Triclinic YInZn2Si2N6 from first principles

YInZn2Si2N6 was derived from YZnSiN3 (Cc; itself made from YGa2N3 by substitution) by replacing 50% of the Y by In in an ordered pattern.

How was it computed?
The geometry is from r2SCAN (VASP, 520 eV cutoff). Single-point runs followed with G0W0@PBEsol (VASP). Values from PBEsol (Quantum ESPRESSO) follow a separate relaxation.

Computing times, on virtual CPUs of a shared server
Method | k-points | One run
r2SCAN (VASP) | 5×5×5 | not given
r2SCAN (GPAW) | 5×5×5 | 7.1 min on 8 CPUs
PBEsol (Quantum ESPRESSO) | 5×5×5 | not given
r2SCAN+rVV10 (VASP) | 5×5×5 | not given
r2SCANh (VASP) | 3×3×3 | not given
G0W0@PBEsol (VASP) | 2×2×2 | not given
One run is the wall time to compute the 12-atom cell from scratch, at fixed geometry with those k-points, plus any analysis of its bands, orbitals and charges, which differs between methods.

The G0W0@PBEsol k-mesh misses a band edge, which was reached by a step of 0.13 eV along the r2SCAN bands.

What does the calculation predict?
Property | Method and value
Band gap (eV) | r2SCAN gives 2.30, G0W0@PBEsol gives 2.96, PBEsol gives 1.89
Formation energy (eV/atom) | r2SCAN gives −0.966, PBEsol gives −0.873
Volume per atom (Å³) | r2SCAN gives 12.11, PBEsol gives 12.00
Harmonic-mean electron mass (m_e) | r2SCAN gives 0.283, PBEsol gives 0.270

In r2SCAN the gap is indirect; the valence edge is mainly N p; the conduction edge is mainly N s and In s.

What is known of its stability?
At 0 K, the machine-learned potential PET-OMat-S finds no imaginary vibration in a supercell of 24 atoms. Its r2SCAN energy of mixing from YZnSiN3 and InZnSiN3 in the Cc structure is +3 meV/atom.

Where are the atoms?
The crystal is triclinic (P1). Its primitive cell in extended XYZ format, in Å:
12
Lattice="4.9549 -2.8434 -0.011 4.975 2.8786 -0.0058 -0.0081 0.0046 5.1151" pbc="T T T"
N 8.094 0.668 0.86
N 1.988 0.971 0.58
N 1.884 -1.01 3.146
N 8.201 -0.639 3.413
N 4.829 1.239 0.454
N 4.754 -1.105 2.909
Si 8.197 0.938 2.592
Si 8.243 -0.889 0.072
Zn 1.743 0.928 2.596
Zn 1.72 -0.929 0.041
In 4.949 1.072 2.637
Y 4.946 -1.014 0.16